Relaxed structures: C4H3Cl2NS

Hydrostatic pressure was applied to C4H3Cl2NS. The atoms and the lattice relaxed at each pressure.

C4H3Cl2NS (P21/c), relaxed in r2SCAN+D3(BJ) (our DFT code):
{"group": "P2_1/c", "cell": {"a": 4.133, "b": 16.92, "c": 9.006, "beta": 94.79}, "sites": [["C", "4e", 0.0089, 0.1348, 0.9818], ["C", "4e", 0.2032, 0.6486, 0.6552], ["C", "4e", 0.3146, 0.7193, 0.7128], ["C", "4e", 0.4718, 0.1436, 0.6095], ["Cl", "4e", 0.1956, 0.5799, 0.3782], ["Cl", "4e", 0.2594, 0.1162, 0.4467], ["H", "4e", 0.0896, 0.1902, 0.0339], ["H", "4e", 0.2183, 0.0984, 0.9635], ["H", "4e", 0.2635, 0.7241, 0.1607], ["N", "4e", 0.4975, 0.7163, 0.8464], ["S", "4e", 0.3367, 0.5734, 0.7754]]}

C4H3Cl2NS (P21/c), relaxed in rVV10 (our DFT code):
{"group": "P2_1/c", "cell": {"a": 4.114, "b": 16.721, "c": 9.028, "beta": 95.52}, "sites": [["C", "4e", 0.0065, 0.1335, 0.9839], ["C", "4e", 0.2117, 0.6477, 0.6531], ["C", "4e", 0.3356, 0.7194, 0.7081], ["C", "4e", 0.4539, 0.1429, 0.6095], ["Cl", "4e", 0.2004, 0.5777, 0.3736], ["Cl", "4e", 0.238, 0.1156, 0.4438], ["H", "4e", 0.0925, 0.1895, 0.0373], ["H", "4e", 0.215, 0.0953, 0.9664], ["H", "4e", 0.2897, 0.7232, 0.1537], ["N", "4e", 0.4759, 0.2167, 0.6572], ["S", "4e", 0.339, 0.5713, 0.7778]]}

C4H3Cl2NS (P21/c), relaxed in HSE06+D3(BJ) (our DFT code):
{"group": "P2_1/c", "cell": {"a": 4.169, "b": 16.948, "c": 9.068, "beta": 96.02}, "sites": [["C", "4e", 0.0076, 0.1339, 0.9831], ["C", "4e", 0.2057, 0.648, 0.6544], ["C", "4e", 0.3202, 0.7182, 0.7108], ["C", "4e", 0.4673, 0.1429, 0.6109], ["Cl", "4e", 0.1912, 0.5802, 0.3805], ["Cl", "4e", 0.2549, 0.1158, 0.4482], ["H", "4e", 0.0913, 0.1892, 0.0346], ["H", "4e", 0.2149, 0.0978, 0.965], ["H", "4e", 0.271, 0.7253, 0.1581], ["N", "4e", 0.495, 0.2151, 0.6558], ["S", "4e", 0.3375, 0.5734, 0.7752]]}

C4H3Cl2NS (P21/c), relaxed in LDA (CP2K):
{"group": "P2_1/c", "cell": {"a": 3.955, "b": 16.354, "c": 8.851, "beta": 95.83}, "sites": [["C", "4e", 0.0114, 0.1318, 0.9863], ["C", "4e", 0.2147, 0.6471, 0.6517], ["C", "4e", 0.3463, 0.7199, 0.7058], ["C", "4e", 0.4403, 0.1427, 0.6079], ["Cl", "4e", 0.1963, 0.5741, 0.3731], ["Cl", "4e", 0.2225, 0.1154, 0.4395], ["H", "4e", 0.1061, 0.189, 0.0423], ["H", "4e", 0.2303, 0.0936, 0.9663], ["H", "4e", 0.3003, 0.7218, 0.1477], ["N", "4e", 0.4602, 0.2173, 0.6581], ["S", "4e", 0.343, 0.5707, 0.7792]]}

C4H3Cl2NS (P21/c), at 1.5 GPa, relaxed in r2SCAN+D3(BJ) (our DFT code):
{"group": "P2_1/c", "cell": {"a": 3.953, "b": 16.369, "c": 8.791, "beta": 92.89}, "sites": [["C", "4e", 0.0265, 0.1344, 0.9814], ["C", "4e", 0.1863, 0.6491, 0.6576], ["C", "4e", 0.2905, 0.7224, 0.7179], ["C", "4e", 0.4874, 0.144, 0.6037], ["Cl", "4e", 0.1944, 0.5779, 0.3748], ["Cl", "4e", 0.2703, 0.1157, 0.4396], ["H", "4e", 0.1118, 0.1913, 0.0344], ["H", "4e", 0.2324, 0.7192, 0.1666], ["H", "4e", 0.243, 0.0961, 0.9615], ["N", "4e", 0.4737, 0.7194, 0.8538], ["S", "4e", 0.3266, 0.5714, 0.7781]]}

C4H3Cl2NS (P21/c), at 1.5 GPa, relaxed in rVV10 (our DFT code):
{"group": "P2_1/c", "cell": {"a": 3.955, "b": 16.293, "c": 8.833, "beta": 93.62}, "sites": [["C", "4e", 0.0195, 0.1339, 0.9834], ["C", "4e", 0.1988, 0.6486, 0.6553], ["C", "4e", 0.3151, 0.7224, 0.7132], ["C", "4e", 0.4675, 0.1435, 0.6046], ["Cl", "4e", 0.2015, 0.5766, 0.3707], ["Cl", "4e", 0.2478, 0.115, 0.4383], ["H", "4e", 0.1083, 0.191, 0.0376], ["H", "4e", 0.2351, 0.0943, 0.9642], ["H", "4e", 0.2628, 0.7185, 0.1601], ["N", "4e", 0.497, 0.2195, 0.6503], ["S", "4e", 0.3319, 0.57, 0.7794]]}

C4H3Cl2NS (P21/c), at 1.5 GPa, relaxed in HSE06+D3(BJ) (our DFT code):
{"group": "P2_1/c", "cell": {"a": 3.976, "b": 16.365, "c": 8.788, "beta": 93.53}, "sites": [["C", "4e", 0.0246, 0.1339, 0.9832], ["C", "4e", 0.1887, 0.6488, 0.6566], ["C", "4e", 0.2959, 0.7217, 0.716], ["C", "4e", 0.4837, 0.1435, 0.6049], ["Cl", "4e", 0.1917, 0.5782, 0.3755], ["Cl", "4e", 0.2674, 0.1151, 0.4407], ["H", "4e", 0.1118, 0.1908, 0.0358], ["H", "4e", 0.2401, 0.7198, 0.1642], ["H", "4e", 0.2405, 0.0961, 0.9626], ["N", "4e", 0.4809, 0.7185, 0.8518], ["S", "4e", 0.327, 0.5715, 0.7775]]}

C4H3Cl2NS (P21/c), at 1.5 GPa, relaxed in LDA (CP2K):
{"group": "P2_1/c", "cell": {"a": 3.817, "b": 15.989, "c": 8.663, "beta": 93.41}, "sites": [["C", "4e", 0.0314, 0.1322, 0.9846], ["C", "4e", 0.1919, 0.6481, 0.6546], ["C", "4e", 0.3111, 0.7231, 0.7124], ["C", "4e", 0.4673, 0.1434, 0.6032], ["Cl", "4e", 0.1945, 0.5751, 0.3692], ["Cl", "4e", 0.2472, 0.1149, 0.435], ["H", "4e", 0.1344, 0.1901, 0.0399], ["H", "4e", 0.2532, 0.0913, 0.9628], ["H", "4e", 0.2562, 0.717, 0.1567], ["N", "4e", 0.4982, 0.2203, 0.6501], ["S", "4e", 0.3281, 0.5696, 0.7802]]}

C4H3Cl2NS (P21/c), at 3 GPa, relaxed in r2SCAN+D3(BJ) (our DFT code):
{"group": "P2_1/c", "cell": {"a": 3.844, "b": 16.051, "c": 8.689, "beta": 92.06}, "sites": [["C", "4e", 0.0341, 0.1342, 0.9819], ["C", "4e", 0.1807, 0.6494, 0.6579], ["C", "4e", 0.284, 0.7241, 0.719], ["C", "4e", 0.491, 0.1443, 0.6015], ["Cl", "4e", 0.1954, 0.5766, 0.3725], ["Cl", "4e", 0.2711, 0.1152, 0.4366], ["H", "4e", 0.1231, 0.1918, 0.0356], ["H", "4e", 0.2237, 0.7164, 0.1676], ["H", "4e", 0.255, 0.0946, 0.9609], ["N", "4e", 0.4681, 0.7212, 0.8562], ["S", "4e", 0.3224, 0.5703, 0.7793]]}

C4H3Cl2NS (P21/c), at 3 GPa, relaxed in rVV10 (our DFT code):
{"group": "P2_1/c", "cell": {"a": 3.857, "b": 16.041, "c": 8.707, "beta": 92.31}, "sites": [["C", "4e", 0.0358, 0.1333, 0.9826], ["C", "4e", 0.1817, 0.6488, 0.657], ["C", "4e", 0.2914, 0.724, 0.7165], ["C", "4e", 0.4847, 0.1442, 0.6013], ["Cl", "4e", 0.1969, 0.576, 0.3687], ["Cl", "4e", 0.2622, 0.1154, 0.4346], ["H", "4e", 0.1294, 0.191, 0.037], ["H", "4e", 0.2333, 0.7162, 0.1638], ["H", "4e", 0.2538, 0.0922, 0.9623], ["N", "4e", 0.4789, 0.7215, 0.8541], ["S", "4e", 0.3204, 0.5692, 0.781]]}

C4H3Cl2NS (P21/c), at 3 GPa, relaxed in HSE06+D3(BJ) (our DFT code):
{"group": "P2_1/c", "cell": {"a": 3.856, "b": 16.027, "c": 8.674, "beta": 92.48}, "sites": [["C", "4e", 0.0336, 0.1338, 0.9836], ["C", "4e", 0.1811, 0.6492, 0.6571], ["C", "4e", 0.2849, 0.7237, 0.7182], ["C", "4e", 0.4898, 0.1437, 0.6022], ["Cl", "4e", 0.1924, 0.5768, 0.3731], ["Cl", "4e", 0.2705, 0.1144, 0.4375], ["H", "4e", 0.1242, 0.1915, 0.0369], ["H", "4e", 0.2253, 0.7166, 0.1669], ["H", "4e", 0.2548, 0.0947, 0.9618], ["N", "4e", 0.4705, 0.7203, 0.8554], ["S", "4e", 0.3226, 0.5703, 0.7783]]}

C4H3Cl2NS (P21/c), at 3 GPa, relaxed in LDA (CP2K):
{"group": "P2_1/c", "cell": {"a": 3.724, "b": 15.75, "c": 8.572, "beta": 92.28}, "sites": [["C", "4e", 0.0412, 0.1325, 0.9838], ["C", "4e", 0.1812, 0.6488, 0.6562], ["C", "4e", 0.2936, 0.7249, 0.7164], ["C", "4e", 0.48, 0.1437, 0.6], ["Cl", "4e", 0.1941, 0.5746, 0.3682], ["Cl", "4e", 0.2575, 0.1143, 0.4319], ["H", "4e", 0.1473, 0.1911, 0.0394], ["H", "4e", 0.2338, 0.7141, 0.162], ["H", "4e", 0.2674, 0.0906, 0.9611], ["N", "4e", 0.4828, 0.7219, 0.8551], ["S", "4e", 0.3213, 0.5688, 0.781]]}

C4H3Cl2NS (P21/c), at 6 GPa, relaxed in r2SCAN+D3(BJ) (our DFT code):
{"group": "P2_1/c", "cell": {"a": 3.685, "b": 15.642, "c": 8.593, "beta": 91.02}, "sites": [["C", "4e", 0.0468, 0.1337, 0.9807], ["C", "4e", 0.1711, 0.6497, 0.6597], ["C", "4e", 0.2707, 0.7264, 0.7222], ["C", "4e", 0.4999, 0.1447, 0.5974], ["Cl", "4e", 0.1944, 0.5752, 0.3712], ["Cl", "4e", 0.2777, 0.1145, 0.4318], ["H", "4e", 0.1436, 0.1923, 0.0347], ["H", "4e", 0.2057, 0.7127, 0.1712], ["H", "4e", 0.2733, 0.0922, 0.9584], ["N", "4e", 0.4549, 0.7236, 0.8611], ["S", "4e", 0.315, 0.5689, 0.7817]]}

C4H3Cl2NS (P21/c), at 6 GPa, relaxed in rVV10 (our DFT code):
{"group": "P2_1/c", "cell": {"a": 3.707, "b": 15.672, "c": 8.607, "beta": 91.19}, "sites": [["C", "4e", 0.0477, 0.1331, 0.9816], ["C", "4e", 0.1719, 0.6492, 0.6588], ["C", "4e", 0.277, 0.7262, 0.7199], ["C", "4e", 0.4946, 0.1446, 0.5974], ["Cl", "4e", 0.1962, 0.5746, 0.3677], ["Cl", "4e", 0.2693, 0.1147, 0.4304], ["H", "4e", 0.1468, 0.1918, 0.0363], ["H", "4e", 0.2141, 0.7127, 0.1678], ["H", "4e", 0.2718, 0.0905, 0.96], ["N", "4e", 0.464, 0.7238, 0.8592], ["S", "4e", 0.3133, 0.568, 0.783]]}

C4H3Cl2NS (P21/c), at 6 GPa, relaxed in HSE06+D3(BJ) (our DFT code):
{"group": "P2_1/c", "cell": {"a": 3.69, "b": 15.603, "c": 8.563, "beta": 91.29}, "sites": [["C", "4e", 0.0454, 0.1335, 0.9829], ["C", "4e", 0.1721, 0.6497, 0.6587], ["C", "4e", 0.2722, 0.7262, 0.7213], ["C", "4e", 0.4983, 0.1441, 0.5981], ["Cl", "4e", 0.1925, 0.5751, 0.3714], ["Cl", "4e", 0.2764, 0.1136, 0.4325], ["H", "4e", 0.1425, 0.1923, 0.0366], ["H", "4e", 0.2082, 0.7127, 0.1703], ["H", "4e", 0.2735, 0.0926, 0.9596], ["N", "4e", 0.4576, 0.7228, 0.8603], ["S", "4e", 0.3158, 0.5689, 0.7806]]}

C4H3Cl2NS (P21/c), at 6 GPa, relaxed in LDA (CP2K):
{"group": "P2_1/c", "cell": {"a": 3.581, "b": 15.406, "c": 8.5, "beta": 91.1}, "sites": [["C", "4e", 0.0549, 0.1321, 0.9822], ["C", "4e", 0.1692, 0.6491, 0.6581], ["C", "4e", 0.2746, 0.727, 0.7204], ["C", "4e", 0.4941, 0.1441, 0.5963], ["Cl", "4e", 0.1926, 0.574, 0.3669], ["Cl", "4e", 0.2691, 0.1137, 0.4284], ["H", "4e", 0.1701, 0.1914, 0.0374], ["H", "4e", 0.209, 0.7109, 0.1668], ["H", "4e", 0.2846, 0.0879, 0.9584], ["N", "4e", 0.4619, 0.7242, 0.8604], ["S", "4e", 0.3126, 0.5676, 0.7827]]}
